Sr2InBiO6 (C2/m)

Sr2InBiO6 was derived from Sr2AuBiO6 (C2/m) by replacing Au by In.

Method
The geometry is from r2SCAN (our DFT code, 500 eV cutoff) under symmetry constraints. Single-point runs followed with the hybrid HSE06 (VASP) and the hybrid DD-PBE0+SOC (our DFT code). Values from PBEsol (our DFT code) follow a separate relaxation.

Computing times, on virtual CPUs of a shared AMD EPYC server
Method | k-points | One run
r2SCAN (our DFT code) | 6×6×6 | 89 s on 1 CPU
PBEsol (our DFT code) | 6×6×6 | 39 s on 1 CPU
r2SCAN+D3(BJ) (our DFT code) | 6×6×6 | 52 s on 1 CPU
DD-PBE0+SOC (our DFT code) | 3×3×3 | 2.4 min on 2 CPUs
HSE06 (VASP) | 3×3×3 | not given
One run is the wall time to compute the 10-atom cell from scratch, at fixed geometry with those k-points, plus any analysis of its bands, orbitals and charges, which differs between methods. One run of DD-PBE0+SOC (our DFT code) leaves out the run for its permittivity. Semilocal runs correct the energies, forces and stresses of HSE06 (VASP) for a coarse k-mesh, and a single run's time leaves them out.

The cell's proportions changed by 48% as it relaxed. DD-PBE0 is a dielectric-dependent global hybrid on PBE, whose share of exact exchange is 1/ε∞. By the cell's electronic permittivity in r2SCAN, 1/ε∞ is 21.0%. The HSE06 k-mesh is coarse, which can put its gap about 0.05 eV off.

Structure
The crystal is monoclinic, C2/m (No. 12), with a = 10.129 Å, b = 5.848 Å, c = 5.904 Å, β = 125.4°. Its sites are O 4i (0.2458, 0, 0.337), 8j (0.4477, 0.252, 0.193); Sr 4i (0.7498, 0, 0.237); In 2d (0, 1/2, 1/2); Bi 2a (0, 0, 0). Sr has 5 O at 2.49 to 2.60 Å; In has 6 O at 2.15 to 2.16 Å; Bi has 6 O at 2.10 Å.

Stability
At 0 K, r2SCAN finds no imaginary vibration at the zone centre, though PBEsol finds a vibration that is very soft or unstable.

Properties
Property | Method and value
Band gap (eV) | r2SCAN gives 1.32, HSE06 gives 1.98, PBEsol gives 0.96, DD-PBE0+SOC gives 2.40
Formation energy (eV/atom) | r2SCAN gives −2.144, PBEsol gives −1.991
Volume per atom (Å³) | r2SCAN gives 14.24, PBEsol gives 14.19
Mean static permittivity | r2SCAN gives 23.9
Bulk modulus (GPa) | PBEsol gives 128
Harmonic-mean electron mass (m_e) | r2SCAN gives 0.403, HSE06 gives 0.354, PBEsol gives 0.422
Long-wavelength refractive index | r2SCAN gives 2.18
Shear modulus (GPa) | PBEsol gives 52
Debye temperature from elasticity (K) | PBEsol gives 376

In r2SCAN the valence edge is mainly O p.